Relaxed structures from a DFT study of Si (Fd-3m) with B on 1.56% of the Si sites (7.7×10²⁰ cm⁻³); periodic array of neutral dopants, at the undoped r2SCAN lattice

They can include metastable forms, forms that only their symmetry keeps from distorting, and reference structures, such as a clean host or a free molecule. Many lattices were held, and may come from another functional.

A doped cell (1 B and 63 Si atoms), relaxed in r2SCAN on the undoped crystal's lattice:
64
Lattice="10.8887 0 0 0 10.8887 0 0 0 10.8887" pbc="T T T"
Si 0.73 0.698 0.631
Si 6.079 0.667 0.631
Si 3.389 3.357 0.631
Si 3.42 8.898 0.631
Si 8.851 3.402 0.675
Si 0.685 6.126 0.675
Si 6.123 6.13 0.675
Si 8.847 8.853 0.675
Si 4.766 2.044 2.028
Si 10.23 2.037 2.02
Si 2.05 4.747 2.019
Si 7.487 4.766 2.039
Si 4.759 7.508 2.02
Si 10.211 7.49 2.038
Si 2.044 10.211 2.029
Si 7.469 10.217 2.02
Si 3.405 0.683 3.4
Si 8.849 0.683 3.401
Si 0.686 3.402 3.399
Si 6.123 3.401 3.403
Si 3.404 6.127 3.401
Si 8.849 6.128 3.401
Si 0.686 8.853 3.402
Si 6.123 8.854 3.399
Si 2.043 2.044 4.773
Si 7.467 2.037 4.782
Si 4.758 4.746 4.782
Si 10.211 4.765 4.763
Si 2.05 7.509 4.782
Si 7.487 7.489 4.763
Si 4.765 10.211 4.773
Si 10.231 10.218 4.782
Si 8.847 3.401 6.127
Si 0.686 6.13 6.126
Si 6.123 6.125 6.127
Si 8.851 8.854 6.126
Si 0.731 0.668 6.172
Si 6.079 0.697 6.171
Si 3.419 3.357 6.172
Si 3.389 8.898 6.171
Si 10.221 2.044 7.484
Si 7.468 4.747 7.491
Si 2.043 4.755 7.485
Si 4.766 7.5 7.485
Si 10.229 7.508 7.491
Si 7.477 10.211 7.485
Si 4.614 1.892 7.636
Si 2.195 10.362 7.637
B 3.404 0.683 8.845
Si 8.849 0.683 8.845
Si 6.079 3.358 8.83
Si 3.405 6.127 8.845
Si 8.849 6.128 8.846
Si 0.73 8.897 8.83
Si 0.73 3.357 8.861
Si 6.079 8.898 8.861
Si 2.196 1.892 10.054
Si 4.612 10.364 10.054
Si 7.476 2.043 10.207
Si 10.23 4.746 10.2
Si 4.765 4.755 10.207
Si 2.044 7.5 10.207
Si 7.468 7.509 10.2
Si 10.22 10.211 10.206
